Relaxed structures: Cd2STe

In Cd2STe, every Cd atom was replaced by Mg, Mn, Hg or Pb. Each began in the structure of Cd2STe, and the atoms and the lattice relaxed within its symmetry.

Cd2STe (R-3m), unstable to distortion according to a learned potential, relaxed in PBE (VASP):
{"group": "R-3m", "cell": {"a": 4.089, "c": 20.497}, "sites": [["Cd", "6c", 0, 0, 0.2591], ["S", "3a", 0, 0, 0], ["Te", "3b", 0, 0, 0.5]]}

Mg2STe (R-3m), relaxed in PBE (VASP):
{"group": "R-3m", "cell": {"a": 3.963, "c": 19.479}, "sites": [["Mg", "6c", 0, 0, 0.2589], ["S", "3a", 0, 0, 0], ["Te", "3b", 0, 0, 0.5]]}

Mn2STe (R-3m), spin-polarized, not the ground state, relaxed in PBE (VASP):
{"group": "R-3m", "cell": {"a": 3.759, "c": 18.915}, "sites": [["Mn", "6c", 0, 0, 0.2645], ["S", "3a", 0, 0, 0], ["Te", "3b", 0, 0, 0.5]]}

Hg2STe (R-3m), unstable to distortion according to a learned potential, relaxed in PBE (VASP):
{"group": "R-3m", "cell": {"a": 4.112, "c": 20.761}, "sites": [["Hg", "6c", 0, 0, 0.2584], ["S", "3a", 0, 0, 0], ["Te", "3b", 0, 0, 0.5]]}

Mn2STe (R-3m), held on the lattice of Cd2STe, spin-polarized, relaxed in PBE (VASP):
{"group": "R-3m", "cell": {"a": 4.089, "c": 20.497}, "sites": [["Mn", "6c", 0, 0, 0.26], ["S", "3a", 0, 0, 0], ["Te", "3b", 0, 0, 0.5]]}
